YNi5Sb (Pnma)

The starting structure is that of YCu5Sn (Pnma), with Cu replaced by Ni, and Sn replaced by Sb.

VASP relaxed the atoms and the lattice in PBE, with PBE PAW potentials (Ni_pv, Y_sv, Sb), a 520 eV cutoff, Gaussian smearing of 0.1 eV and 3×6×3 k-points along the computed cell's own vectors. The spins are collinear and spin–orbit coupling is left out, so no moment has an orbital part. An atom's moment is the part within a sphere round it, so the atoms' moments needn't add up to the cell's.

Computing times, on virtual CPUs of a shared Intel Xeon server
Method | k-points | Work | Runs | Total CPU time
PBE (VASP) | 3×6×3 | 1 cell of 28 atoms, relaxed | 2 | 4.9 h
A total includes any relaxation, mostly from another method's geometry, and further runs for band edges, spin states, other properties or references, whose cells and meshes can differ.

The PBE formation energy is against the pure elements, each relaxed by the same method, and has no fitted corrections. In a test on known compounds, such values lay typically 0.05 eV per atom from measured enthalpies, and over 0.18 in one case of ten. It doesn't show whether the crystal is stable against other compounds.

Net spin moment of the 28-atom cell: PBE gives 0.00 μB
Formation energy: PBE gives −0.366 eV/atom
Volume: PBE gives 14.27 Å³ per atom

In PBE the state given has no atom with a moment of 0.1 μB or more, and no gap or one of under 0.1 eV. Its spins started with sizes of 1.5 μB on Ni. The crystal was relaxed from a start with parallel spins. No antiparallel start was tried, and one might keep its moments. The relaxation kept the symmetry of the atoms and their starting spins. Any distortions of under 0.02 Å were then averaged out.

The crystal is orthorhombic (Pnma). Its 28-atom cell in extended XYZ format, in Å:
28
Lattice="7.9959 0 0 0 4.9338 0 0 0 10.1316" pbc="T T T"
Ni 2.534 1.233 2.538
Ni 5.462 3.7 7.593
Ni 1.464 3.7 7.604
Ni 6.532 1.233 2.528
Ni 0.538 4.93 3.124
Ni 7.458 0.004 7.007
Ni 3.46 0.004 8.19
Ni 7.458 2.463 7.007
Ni 4.536 4.93 1.942
Ni 0.538 2.47 3.124
Ni 4.536 2.47 1.942
Ni 3.46 2.463 8.19
Ni 3.294 1.233 0.198
Ni 4.702 3.7 9.933
Ni 0.704 3.7 5.264
Ni 7.292 1.233 4.867
Ni 0.493 1.233 0.968
Ni 7.503 3.7 9.164
Ni 3.505 3.7 6.034
Ni 4.491 1.233 4.098
Y 1.978 1.233 5.65
Y 6.017 3.7 4.482
Y 2.02 3.7 0.584
Y 5.976 1.233 9.548
Sb 1.154 1.233 8.686
Sb 6.842 3.7 1.446
Sb 2.844 3.7 3.62
Sb 5.152 1.233 6.512

Spin moments in μB, in the same order of atoms:
PBE: 0.00 0.00 0.00 0.00 0.00 0.00 0.00 0.00 0.00 0.00 0.00 0.00 0.00 0.00 0.00 0.00 0.00 0.00 0.00 0.00 0.00 0.00 0.00 0.00 0.00 0.00 0.00 0.00